Relaxed structures: UPS

The amount of Br in UPS was varied, by putting it in place of one S atom in cells of 24 and 12 atoms. In each cell the atoms and the lattice relaxed.

Br substituting for S in UPS (P4/nmm), 12.5% Br, spin-polarized, relaxed in PBEsol:
{"group": "I4mm", "cell": {"a": 7.496, "c": 15.558}, "sites": [["Br", "2a", 0, 0, 0.1876], ["P", "8d", 0, 0.2605, 0.9997], ["P", "8d", 0, 0.2778, 0.4996], ["S", "2a", 0, 0, 0.6816], ["S", "4b", 0, 0.5, 0.1785], ["S", "8c", 0.2476, 0.2476, 0.3194], ["U", "2a", 0, 0, 0.3805], ["U", "2a", 0, 0, 0.863], ["U", "4b", 0, 0.5, 0.3535], ["U", "8c", 0.2425, 0.2425, 0.6371]]}

Br substituting for S in UPS (P4/nmm), 25% Br, spin-polarized, relaxed in PBEsol:
12
Lattice="-3.7955 3.7955 0 -3.7955 -3.7955 0 0 -3.7955 7.7952" pbc="T T T"
U -3.795 -1.898 2.056
U -3.795 1.898 2.056
S -1.898 0 2.666
Br -5.693 0 3.084
S -3.795 -5.693 4.972
S -3.795 -1.898 4.972
U -5.693 -3.795 5.423
U -1.898 -3.795 6.035
P -5.693 -5.442 7.775
P -7.34 -3.795 7.775
P -4.047 -3.795 7.775
P -5.693 -2.149 7.775
